Computed properties of Co5Cu2Al7 (Cmmm)

Co5Cu2Al7 was modelled from Ni5Cu2Al7 (Cmmm; itself made from NiAl by substitution) by replacing Ni by Co.

How was it computed?
We optimised the atoms and lattice with plane-wave PBEsol in Quantum ESPRESSO, keeping the symmetry. We then ran r2SCAN (VASP) on the result. For comparison we relaxed it with the machine-learned potential PET-OMat-S.

Computing times, on virtual CPUs of a shared Intel Xeon server
Method | k-points | One run
PBEsol (Quantum ESPRESSO) | 10×7×7 | 17 min on 16 CPUs
r2SCAN (VASP) | 10×7×7 | not given
PET-OMat-S | n/a | under 1 s on 1 CPU
One run is the wall time to compute the 14-atom cell from scratch, at fixed geometry with those k-points, plus any analysis of its bands, orbitals and charges, which differs between methods.

The spins were started parallel, and another order may lie lower.

Where are the atoms?
The crystal is orthorhombic (Cmmm). Its primitive cell in fractional coordinates:
a, b, c = 2.822, 4.061, 14.403 Å; α, β, γ = 81.9°, 90°, 90°
Al 0.5 0.7829 0.4343
Al 0.5 0.2171 0.5657
Al 0.5 0.642 0.716
Al 0.5 0.0689 0.8622
Al 0.5 0.5 0
Al 0.5 0.9311 0.1378
Al 0.5 0.358 0.284
Co 0 0.2873 0.4255
Co 0 0.7127 0.5745
Co 0 0.5709 0.8582
Co 0 0 0
Co 0 0.4291 0.1418
Cu 0 0.1431 0.7138
Cu 0 0.8569 0.2862

What does the calculation predict?
Property | Method and value
Formation energy (eV/atom) | PBEsol gives −0.472, PET-OMat-S gives −0.481
Spin moment per atom (μB) | PBEsol gives 0.04, r2SCAN gives 0.22
Volume per atom (Å³) | PBEsol gives 11.67, PET-OMat-S gives 12.06
Bulk modulus (GPa) | PET-OMat-S gives 154

It has no band gap in PBEsol, and the states at the Fermi level are mainly Co d. OFR2 in the program VASP has no result, as it failed a test of convergence. The force field EAM has no result, as it relaxes the parent to another structure.

What is known of its stability?
At 0 K, PET-OMat-S finds no imaginary vibration in a supercell of 56 atoms.